Relaxed structures: MgRh2Zn3Si2

One point defect at a time was put into MgRh2Zn3Si2: Si vacancy (site 1 of 2); Zn vacancy (next to 4 Rh, 3 Si and 4 Zn). The perfect cell has 32 atoms. Its lattice was held, and the atoms relaxed.

A neutral Si vacancy (site 1 of 2) in MgRh2Zn3Si2 (P3m1), 32-atom cell, relaxed in r2SCAN (VASP) (doubtful: the result may have an error that comes from the set-up or the analysis):
{"group": "P3m1", "cell": {"a": 8.122, "c": 8.342}, "sites": [["Mg", "1c", "2/3", "1/3", 0.9962], ["Mg", "3d", 0.1667, 0.3335, 0.9998], ["Rh", "1b", "1/3", "2/3", 0.1784], ["Rh", "1c", "2/3", "1/3", 0.6683], ["Rh", "3d", 0.1674, 0.3348, 0.6698], ["Rh", "3d", 0.3326, 0.1663, 0.1788], ["Si", "1a", 0, 0, 0.189], ["Si", "3d", 0.0025, 0.5013, 0.682], ["Si", "3d", 0.5005, 0.0011, 0.1876], ["Zn", "1b", "1/3", "2/3", 0.4965], ["Zn", "1b", "1/3", "2/3", 0.8405], ["Zn", "1c", "2/3", "1/3", 0.3532], ["Zn", "3d", 0.1665, 0.3331, 0.3547], ["Zn", "3d", 0.3207, 0.1604, 0.8338], ["Zn", "3d", 0.3258, 0.1629, 0.4993]]}

A neutral Si vacancy (site 1 of 2) in MgRh2Zn3Si2 (P3m1), 32-atom cell, relaxed in PBEsol (VASP) (doubtful: the result may have an error that comes from the set-up or the analysis):
{"group": "P3m1", "cell": {"a": 8.104, "c": 8.287}, "sites": [["Mg", "1c", "2/3", "1/3", 0.9954], ["Mg", "3d", 0.1667, 0.3334, 0.9989], ["Rh", "1b", "1/3", "2/3", 0.1787], ["Rh", "1c", "2/3", "1/3", 0.6676], ["Rh", "3d", 0.1667, 0.3334, 0.6693], ["Rh", "3d", 0.3326, 0.1663, 0.1793], ["Si", "1a", 0, 0, 0.1906], ["Si", "3d", 0.0026, 0.5013, 0.681], ["Si", "3d", 0.5005, 0.001, 0.189], ["Zn", "1b", "1/3", "2/3", 0.4969], ["Zn", "1b", "1/3", "2/3", 0.8407], ["Zn", "1c", "2/3", "1/3", 0.3537], ["Zn", "3d", 0.1669, 0.3337, 0.3547], ["Zn", "3d", 0.3216, 0.1608, 0.8339], ["Zn", "3d", 0.3252, 0.1626, 0.4992]]}

A neutral Zn vacancy (next to 4 Rh, 3 Si and 4 Zn) in MgRh2Zn3Si2 (P3m1), 32-atom cell, relaxed in r2SCAN (VASP):
{"group": "P3m1", "cell": {"a": 8.122, "c": 8.342}, "sites": [["Mg", "1b", "1/3", "2/3", 0.0014], ["Mg", "3d", 0.3368, 0.1684, 0.9989], ["Rh", "1a", 0, 0, 0.1654], ["Rh", "1b", "1/3", "2/3", 0.6695], ["Rh", "3d", 0.0006, 0.5003, 0.1804], ["Rh", "3d", 0.3383, 0.1692, 0.6715], ["Si", "1c", "2/3", "1/3", 0.1984], ["Si", "1c", "2/3", "1/3", 0.6911], ["Si", "3d", 0.1646, 0.3292, 0.6668], ["Si", "3d", 0.1654, 0.3308, 0.1885], ["Zn", "1a", 0, 0, 0.8296], ["Zn", "1b", "1/3", "2/3", 0.3557], ["Zn", "3d", 0.0061, 0.503, 0.8377], ["Zn", "3d", 0.3001, 0.15, 0.3649], ["Zn", "3d", 0.5036, 0.0072, 0.4945]]}

A neutral Zn vacancy (next to 4 Rh, 3 Si and 4 Zn) in MgRh2Zn3Si2 (P3m1), 32-atom cell, relaxed in PBEsol (VASP):
{"group": "P3m1", "cell": {"a": 8.104, "c": 8.287}, "sites": [["Mg", "1b", "1/3", "2/3", 0.0007], ["Mg", "3d", 0.3374, 0.1687, 0.9985], ["Rh", "1a", 0, 0, 0.1656], ["Rh", "1b", "1/3", "2/3", 0.6689], ["Rh", "3d", 0.0007, 0.5003, 0.1808], ["Rh", "3d", 0.3385, 0.1693, 0.671], ["Si", "1c", "2/3", "1/3", 0.2029], ["Si", "1c", "2/3", "1/3", 0.6926], ["Si", "3d", 0.1644, 0.3287, 0.6644], ["Si", "3d", 0.1656, 0.3311, 0.1892], ["Zn", "1a", 0, 0, 0.8297], ["Zn", "1b", "1/3", "2/3", 0.356], ["Zn", "3d", 0.0066, 0.5033, 0.8387], ["Zn", "3d", 0.2991, 0.1496, 0.3643], ["Zn", "3d", 0.5044, 0.0088, 0.4946]]}
